Relaxed structures: Au3AgCu2

In Au3AgCu2, every Cu atom was replaced by Ni or Zn. Each began in the structure of Au3AgCu2, and the atoms and the lattice relaxed within its symmetry.

Au3AgCu2 (P4/mmm), relaxed in r2SCAN (our DFT code):
{"group": "P4/mmm", "cell": {"a": 2.846, "c": 11.459}, "sites": [["Ag", "1a", 0, 0, 0], ["Au", "1d", 0.5, 0.5, 0.5], ["Au", "2h", 0.5, 0.5, 0.1872], ["Cu", "2g", 0, 0, 0.3429]]}

Au3AgCu2 (P4/mmm), relaxed in PBEsol (our DFT code):
{"group": "P4/mmm", "cell": {"a": 2.813, "c": 11.415}, "sites": [["Ag", "1a", 0, 0, 0], ["Au", "1d", 0.5, 0.5, 0.5], ["Au", "2h", 0.5, 0.5, 0.1854], ["Cu", "2g", 0, 0, 0.342]]}

Au3AgCu2 (P4/mmm), relaxed in r2SCAN+rVV10 (our DFT code):
{"group": "P4/mmm", "cell": {"a": 2.832, "c": 11.371}, "sites": [["Ag", "1a", 0, 0, 0], ["Au", "1d", 0.5, 0.5, 0.5], ["Au", "2h", 0.5, 0.5, 0.1867], ["Cu", "2g", 0, 0, 0.3428]]}

Au3AgCu2 (P4/mmm), relaxed in HSE06 (our DFT code):
{"group": "P4/mmm", "cell": {"a": 2.847, "c": 11.622}, "sites": [["Ag", "1a", 0, 0, 0], ["Au", "1d", 0.5, 0.5, 0.5], ["Au", "2h", 0.5, 0.5, 0.1853], ["Cu", "2g", 0, 0, 0.3421]]}

Au3AgCu2 (P4/mmm), relaxed in LDA (SIESTA) (doubtful: it relaxed to a cell whose proportions differ from the given one's by over 8%):
{"group": "P4/mmm", "cell": {"a": 2.917, "c": 10.399}, "sites": [["Ag", "1a", 0, 0, 0], ["Au", "1d", 0.5, 0.5, 0.5], ["Au", "2h", 0.5, 0.5, 0.1882], ["Cu", "2g", 0, 0, 0.3435]]}

Au3AgNi2 (P4/mmm), spin-polarized, relaxed in PBEsol (our DFT code):
{"group": "P4/mmm", "cell": {"a": 2.835, "c": 10.965}, "sites": [["Ag", "1a", 0, 0, 0], ["Au", "1d", 0.5, 0.5, 0.5], ["Au", "2h", 0.5, 0.5, 0.1893], ["Ni", "2g", 0, 0, 0.3445]]}

Au3AgNi2 (P4/mmm), spin-polarized, relaxed in r2SCAN+rVV10 (our DFT code):
{"group": "P4/mmm", "cell": {"a": 2.877, "c": 10.77}, "sites": [["Ag", "1a", 0, 0, 0], ["Au", "1d", 0.5, 0.5, 0.5], ["Au", "2h", 0.5, 0.5, 0.191], ["Ni", "2g", 0, 0, 0.346]]}

Au3AgZn2 (P4/mmm), relaxed in PBEsol (our DFT code):
{"group": "P4/mmm", "cell": {"a": 3.017, "c": 10.426}, "sites": [["Ag", "1a", 0, 0, 0], ["Au", "1d", 0.5, 0.5, 0.5], ["Au", "2h", 0.5, 0.5, 0.1844], ["Zn", "2g", 0, 0, 0.339]]}

Au3AgZn2 (P4/mmm), relaxed in r2SCAN+rVV10 (our DFT code):
{"group": "P4/mmm", "cell": {"a": 3.027, "c": 10.437}, "sites": [["Ag", "1a", 0, 0, 0], ["Au", "1d", 0.5, 0.5, 0.5], ["Au", "2h", 0.5, 0.5, 0.1856], ["Zn", "2g", 0, 0, 0.3396]]}

Au3AgZn2 (P4/mmm), relaxed in HSE06 (our DFT code) (doubtful: it relaxed to a cell whose proportions differ from the given one's by over 8%):
{"group": "P4/mmm", "cell": {"a": 3.153, "c": 9.945}, "sites": [["Ag", "1a", 0, 0, 0], ["Au", "1d", 0.5, 0.5, 0.5], ["Au", "2h", 0.5, 0.5, 0.187], ["Zn", "2g", 0, 0, 0.3392]]}

Au3AgZn2 (P4/mmm), relaxed in LDA (SIESTA):
{"group": "P4/mmm", "cell": {"a": 3.036, "c": 10.005}, "sites": [["Ag", "1a", 0, 0, 0], ["Au", "1d", 0.5, 0.5, 0.5], ["Au", "2h", 0.5, 0.5, 0.1841], ["Zn", "2g", 0, 0, 0.3391]]}

Au3AgZn2 (P4/mmm), held on the lattice of Au3AgCu2, relaxed in r2SCAN (our DFT code):
{"group": "P4/mmm", "cell": {"a": 2.845, "c": 11.462}, "sites": [["Ag", "1a", 0, 0, 0], ["Au", "1d", 0.5, 0.5, 0.5], ["Au", "2h", 0.5, 0.5, 0.1829], ["Zn", "2g", 0, 0, 0.3389]]}

Au3AgZn2 (P4/mmm), held on the lattice of Au3AgCu2, relaxed in PBEsol (our DFT code):
{"group": "P4/mmm", "cell": {"a": 2.815, "c": 11.396}, "sites": [["Ag", "1a", 0, 0, 0], ["Au", "1d", 0.5, 0.5, 0.5], ["Au", "2h", 0.5, 0.5, 0.1814], ["Zn", "2g", 0, 0, 0.3382]]}

Au3AgZn2 (P4/mmm), held on the lattice of Au3AgCu2, relaxed in r2SCAN+rVV10 (our DFT code):
{"group": "P4/mmm", "cell": {"a": 2.833, "c": 11.369}, "sites": [["Ag", "1a", 0, 0, 0], ["Au", "1d", 0.5, 0.5, 0.5], ["Au", "2h", 0.5, 0.5, 0.1826], ["Zn", "2g", 0, 0, 0.3389]]}

Au3AgZn2 (P4/mmm), held on the lattice of Au3AgCu2, relaxed in HSE06 (our DFT code):
{"group": "P4/mmm", "cell": {"a": 2.847, "c": 11.623}, "sites": [["Ag", "1a", 0, 0, 0], ["Au", "1d", 0.5, 0.5, 0.5], ["Au", "2h", 0.5, 0.5, 0.1819], ["Zn", "2g", 0, 0, 0.3387]]}
